Relaxed structures: Na2CdSiSe4

Films of Na2CdSiSe4 with (100) faces were cut to different thicknesses. Each has the bulk's composition, and bare surfaces. The in-plane lattice was held at the bulk's, and all atoms relaxed.

Na2CdSiSe4 (I-4), relaxed in PBEsol (Quantum ESPRESSO):
{"group": "I-4", "cell": {"a": 6.687, "c": 9.795}, "sites": [["Cd", "2b", 0, 0, 0.5], ["Na", "2a", 0, 0, 0], ["Na", "2d", 0, 0.5, 0.75], ["Se", "8g", 0.1952, 0.2824, 0.3699], ["Si", "2c", 0, 0.5, 0.25]]}

The (100) surface of Na2CdSiSe4 (I-4), 6.7 Å film, relaxed in PBEsol (Quantum ESPRESSO):
16
Lattice="9.7923 0 0 0 6.6875 0 0 0 19.2534" pbc="T T F"
Se 5.515 0.746 6.681
Se 8.744 5.657 6.665
Na 2.954 6.561 7.629
Si 7.183 0.012 7.946
Cd 9.184 3.822 8.371
Na 5.546 2.923 8.47
Se 8.212 1.638 9.321
Se 1.622 4.703 9.548
Se 6.519 5.329 9.706
Se 3.316 1.705 9.933
Na 0.65 0.421 10.784
Cd 4.288 6.209 10.882
Si 2.287 3.331 11.308
Na 7.85 3.471 11.624
Se 0.619 2.597 12.573
Se 3.848 4.374 12.588

The (100) surface of Na2CdSiSe4 (I-4), 10.0 Å film, relaxed in PBEsol (Quantum ESPRESSO):
24
Lattice="9.7923 0 0 0 6.6875 0 0 0 22.5968" pbc="T T F"
Se 5.553 0.908 6.44
Se 8.507 5.456 6.705
Na 6.243 3.524 7.099
Si 7.057 0.118 7.871
Na 3.456 6.453 8.169
Cd 9.236 3.823 8.563
Se 8.102 1.629 9.32
Se 6.034 5.383 9.365
Se 3.85 2.082 9.911
Se 1.415 4.803 9.931
Cd 4.726 0 11.298
Na 9.474 0 11.298
Si 2.555 3.344 11.298
Na 6.329 3.344 11.298
Se 1.415 1.884 12.666
Se 3.85 4.606 12.686
Se 6.034 1.304 13.232
Se 8.102 5.058 13.277
Cd 9.236 2.864 14.034
Na 3.456 0.234 14.428
Si 7.057 6.57 14.725
Na 6.243 3.164 15.497
Se 8.507 1.231 15.892
Se 5.553 5.78 16.157

The (100) surface of Na2CdSiSe4 (I-4), 13.4 Å film, relaxed in PBEsol (Quantum ESPRESSO):
32
Lattice="9.7923 0 0 0 6.6875 0 0 0 25.9401" pbc="T T F"
Se 5.513 0.932 6.56
Se 8.33 5.415 6.693
Na 6.078 3.51 7.439
Si 7.033 0.125 7.961
Cd 9.298 3.819 8.445
Na 3.544 6.656 8.375
Se 8.216 1.64 9.294
Se 1.583 4.801 9.636
Se 6.137 5.456 9.61
Se 4.126 2.248 10.157
Na 9.609 6.578 11.06
Si 2.551 3.472 11.258
Na 6.719 3.177 11.439
Cd 4.841 0.079 11.534
Se 1.132 2.092 12.36
Se 3.421 4.94 12.778
Se 8.317 5.091 13.162
Se 6.028 1.252 13.58
Cd 9.737 3.265 14.406
Na 1.822 0.166 14.501
Si 7.447 6.559 14.682
Na 4.713 3.453 14.88
Se 9.022 1.096 15.783
Se 1.241 4.575 16.33
Se 6.48 5.23 16.305
Se 3.32 1.704 16.646
Cd 4.402 6.212 17.495
Na 8.44 3.376 17.565
Si 2.137 3.218 17.979
Na 1.181 6.521 18.501
Se 3.434 4.616 19.247
Se 0.617 2.412 19.38

The (100) surface of Na2CdSiSe4 (I-4), 16.7 Å film, relaxed in PBEsol (Quantum ESPRESSO):
40
Lattice="9.7923 0 0 0 6.6875 0 0 0 29.2835" pbc="T T F"
Se 5.458 1.091 6.601
Se 8.289 5.585 6.676
Na 6.048 3.674 7.449
Si 7.006 0.285 7.97
Cd 9.291 4.004 8.413
Na 3.509 0.155 8.461
Se 8.225 1.812 9.258
Se 6.11 5.617 9.618
Se 1.527 4.951 9.704
Se 4.131 2.477 10.227
Na 9.701 0.209 11.065
Si 2.544 3.671 11.345
Na 6.992 3.49 11.444
Cd 4.855 0.283 11.551
Se 1.255 2.242 12.56
Se 3.381 5.205 12.811
Se 8.758 5.348 13.28
Se 6.313 1.456 13.377
Na 1.52 0 14.642
Si 7.5 0 14.642
Cd 0.028 3.344 14.642
Na 4.494 3.344 14.642
Se 6.313 5.231 15.906
Se 8.758 1.339 16.003
Se 3.381 1.483 16.472
Se 1.255 4.446 16.724
Cd 4.855 6.405 17.733
Na 6.992 3.198 17.84
Si 2.544 3.017 17.938
Na 9.701 6.478 18.219
Se 4.131 4.21 19.056
Se 1.527 1.736 19.58
Se 6.11 1.07 19.665
Se 8.225 4.875 20.026
Na 3.509 6.532 20.823
Cd 9.291 2.684 20.87
Si 7.006 6.402 21.313
Na 6.048 3.014 21.835
Se 8.289 1.103 22.607
Se 5.458 5.597 22.682
